Relaxed structures: RuB2

In RuB2, one Ru atom in 8 was replaced by Mg, V or Ge. All runs used one cell of 24 atoms, in which the atoms and the lattice relaxed.

RuB2 (Pmmn), relaxed in r2SCAN+D3(BJ):
{"group": "Pmmn", "origin": 2, "cell": {"a": 2.856, "b": 4.627, "c": 4.027}, "sites": [["B", "4e", 0.25, 0.0541, 0.3626], ["Ru", "2a", 0.25, 0.25, 0.8474]]}

Mg substituting for Ru in RuB2 (Pmmn), 1 in 8, relaxed in r2SCAN:
{"group": "Fmm2", "cell": {"a": 9.303, "b": 11.393, "c": 8.166}, "sites": [["B", "8d", 0.0931, 0, 0.8174], ["B", "8d", 0.1004, 0, 0.3103], ["B", "16e", 0.0976, 0.2485, 0.8032], ["B", "16e", 0.1528, 0.1237, 0.9437], ["B", "16e", 0.156, 0.1231, 0.4367], ["Mg", "4a", 0, 0, 0.5721], ["Ru", "4a", 0, 0, 0.0588], ["Ru", "8c", 0, 0.2475, 0.5438], ["Ru", "16e", 0.2483, 0.1246, 0.6979]]}

Mg substituting for Ru in RuB2 (Pmmn), 1 in 8, relaxed in PBEsol:
{"group": "Fmm2", "cell": {"a": 9.261, "b": 11.325, "c": 8.137}, "sites": [["B", "8d", 0.0937, 0, 0.8176], ["B", "8d", 0.1002, 0, 0.3099], ["B", "16e", 0.0977, 0.2487, 0.8033], ["B", "16e", 0.1527, 0.1239, 0.9438], ["B", "16e", 0.1555, 0.1232, 0.4368], ["Mg", "4a", 0, 0, 0.5728], ["Ru", "4a", 0, 0, 0.0594], ["Ru", "8c", 0, 0.2478, 0.5449], ["Ru", "16e", 0.2485, 0.1247, 0.6969]]}

Mg substituting for Ru in RuB2 (Pmmn), 1 in 8, relaxed in r2SCAN+D3(BJ):
{"group": "Fmm2", "cell": {"a": 9.269, "b": 11.341, "c": 8.142}, "sites": [["B", "8d", 0.0931, 0, 0.8172], ["B", "8d", 0.1002, 0, 0.3103], ["B", "16e", 0.0976, 0.2486, 0.8033], ["B", "16e", 0.1528, 0.1237, 0.9437], ["B", "16e", 0.1558, 0.123, 0.4367], ["Mg", "4a", 0, 0, 0.5722], ["Ru", "4a", 0, 0, 0.0589], ["Ru", "8c", 0, 0.2475, 0.5443], ["Ru", "16e", 0.2482, 0.1246, 0.6976]]}

V substituting for Ru in RuB2 (Pmmn), 1 in 8, relaxed in r2SCAN:
{"group": "Fmm2", "cell": {"a": 9.193, "b": 11.514, "c": 8.059}, "sites": [["B", "8d", 0.0955, 0, 0.8072], ["B", "8d", 0.0984, 0, 0.317], ["B", "16e", 0.0997, 0.2497, 0.8066], ["B", "16e", 0.1503, 0.1226, 0.4399], ["B", "16e", 0.1512, 0.124, 0.9433], ["Ru", "4a", 0, 0, 0.0541], ["Ru", "8c", 0, 0.249, 0.0487], ["Ru", "16e", 0.2466, 0.1252, 0.6966], ["V", "4a", 0, 0, 0.5545]]}

V substituting for Ru in RuB2 (Pmmn), 1 in 8, relaxed in PBEsol:
{"group": "Fmm2", "cell": {"a": 9.155, "b": 11.44, "c": 8.031}, "sites": [["B", "8d", 0.0957, 0, 0.8074], ["B", "8d", 0.0985, 0, 0.3166], ["B", "16e", 0.0997, 0.2497, 0.8065], ["B", "16e", 0.1502, 0.1228, 0.4399], ["B", "16e", 0.151, 0.1241, 0.9433], ["Ru", "4a", 0, 0, 0.0552], ["Ru", "8c", 0, 0.2491, 0.0496], ["Ru", "16e", 0.2467, 0.125, 0.6957], ["V", "4a", 0, 0, 0.5557]]}

V substituting for Ru in RuB2 (Pmmn), 1 in 8, relaxed in r2SCAN+D3(BJ):
{"group": "Fmm2", "cell": {"a": 9.159, "b": 11.463, "c": 8.036}, "sites": [["B", "8d", 0.0954, 0, 0.8072], ["B", "8d", 0.0983, 0, 0.3169], ["B", "16e", 0.0996, 0.2497, 0.8066], ["B", "16e", 0.1502, 0.1226, 0.4399], ["B", "16e", 0.1513, 0.124, 0.9432], ["Ru", "4a", 0, 0, 0.0544], ["Ru", "8c", 0, 0.2489, 0.049], ["Ru", "16e", 0.2466, 0.1251, 0.6963], ["V", "4a", 0, 0, 0.5549]]}

Ge substituting for Ru in RuB2 (Pmmn), 1 in 8, relaxed in r2SCAN:
{"group": "Fmm2", "cell": {"a": 9.338, "b": 11.527, "c": 8.054}, "sites": [["B", "8d", 0.0962, 0, 0.3132], ["B", "8d", 0.0977, 0, 0.8054], ["B", "16e", 0.0972, 0.2491, 0.8062], ["B", "16e", 0.1536, 0.1239, 0.9424], ["B", "16e", 0.1545, 0.1255, 0.4423], ["Ge", "4a", 0, 0, 0.5601], ["Ru", "4a", 0, 0, 0.0465], ["Ru", "8c", 0, 0.2457, 0.0473], ["Ru", "16e", 0.2491, 0.1257, 0.1995]]}

Ge substituting for Ru in RuB2 (Pmmn), 1 in 8, relaxed in PBEsol:
{"group": "Fmm2", "cell": {"a": 9.304, "b": 11.447, "c": 8.031}, "sites": [["B", "8d", 0.0967, 0, 0.3123], ["B", "8d", 0.098, 0, 0.8068], ["B", "16e", 0.0972, 0.249, 0.8058], ["B", "16e", 0.1535, 0.124, 0.9426], ["B", "16e", 0.1541, 0.1256, 0.4419], ["Ge", "4a", 0, 0, 0.5623], ["Ru", "4a", 0, 0, 0.0485], ["Ru", "8c", 0, 0.2462, 0.0478], ["Ru", "16e", 0.2491, 0.1254, 0.1985]]}

Ge substituting for Ru in RuB2 (Pmmn), 1 in 8, relaxed in r2SCAN+D3(BJ):
{"group": "Fmm2", "cell": {"a": 9.305, "b": 11.472, "c": 8.032}, "sites": [["B", "8d", 0.0962, 0, 0.3132], ["B", "8d", 0.0975, 0, 0.8056], ["B", "16e", 0.0973, 0.2492, 0.8062], ["B", "16e", 0.1536, 0.1238, 0.9424], ["B", "16e", 0.1544, 0.1253, 0.4421], ["Ge", "4a", 0, 0, 0.5606], ["Ru", "4a", 0, 0, 0.0471], ["Ru", "8c", 0, 0.246, 0.0476], ["Ru", "16e", 0.2493, 0.1256, 0.1991]]}
